PdAu2Zn2 (R-3m)

The starting structure is a calculated one from the Alexandria database (agm003388751).

Method
The geometry is from r2SCAN (VASP, 500 eV cutoff) under symmetry constraints. Single-point runs followed with RPA@r2SCAN (VASP). Values from PBEsol (VASP) and PBEsol+SOC (our DFT code) follow a separate relaxation.

Computing times, on virtual CPUs of a shared AMD EPYC server
Method | k-points | One run
r2SCAN (VASP) | 10×10×10 | not given
PBEsol (VASP) | 10×10×10 | not given
PBEsol+SOC (our DFT code) | 10×10×10 | 81 s on 1 CPU
MVS (VASP) | 10×10×10 | not given
r2SCAN+SOC (our DFT code) | 10×10×10 | 82 s on 2 CPUs
HSE06 (our DFT code) | 8×8×8 | 53 s on 6 CPUs
RPA@r2SCAN (VASP) | n/a | not given
One run is the wall time to compute the 5-atom cell from scratch, at fixed geometry with those k-points, plus any analysis of its bands, orbitals and charges, which differs between methods. The RPA's time for a cell covers about twenty starts of its program, on the primitive cell and several k-meshes, which count as one run.

The RPA's numerical error is about 5 meV per atom in a crystal with a clear gap and 15 in one without, or at times three times that, so it doesn't resolve smaller differences. Optical values are for the mean permittivity over polarisations, from direct transitions, broadened by 0.1 eV or more, and lack excitons, local fields and phonons. They have a k-mesh of their own (18×18×18), which can leave them a few per cent off. Free electrons have Gaussian fillings of 0.2 eV here, and an assumed damping of 0.1 eV. In tests on known metals, the reflectance of orange or red light was typically 5 points off, but up to 30 in coloured ones such as copper and gold. In tests on known crystals, the index and extinction at 193 nm were typically 0.1 off, and at times 0.6. The density of states is a broadened average over interpolated bands, and can be 20% or more from the value at the Fermi level itself.

Properties
Formation energy (eV/atom): r2SCAN gives −0.323, PBEsol gives −0.315, PBEsol+SOC gives −0.323, RPA@r2SCAN gives −0.360
Volume per atom (Å³): r2SCAN gives 15.51, PBEsol gives 15.12, PBEsol+SOC gives 15.04
Reflectance at 589 nm (%): r2SCAN gives 69.9, PBEsol gives 67.6
Refractive index at 589 nm: r2SCAN gives 1.46, PBEsol gives 1.49
Extinction coefficient at 193 nm: r2SCAN gives 1.61, PBEsol gives 1.64
Density of states at E_F (states/eV per atom): r2SCAN gives 0.22, PBEsol gives 0.24, PBEsol+SOC gives 0.23

It has no band gap in r2SCAN. It has none in HSE06 either.

Stability
At 0 K, the machine-learned potential PET-OMat-S finds no imaginary vibration in a supercell of 40 atoms.

Structure
data_PdAu2Zn2
_symmetry_space_group_name_H-M 'R-3m'
_symmetry_Int_Tables_number 166
_cell_length_a 4.321
_cell_length_b 4.321
_cell_length_c 14.387
_cell_angle_alpha 90
_cell_angle_beta 90
_cell_angle_gamma 120
loop_
_atom_site_label
_atom_site_fract_x
_atom_site_fract_y
_atom_site_fract_z
Zn1 0 0 0.3977
Pd1 0 0 0
Au1 0 0 0.2126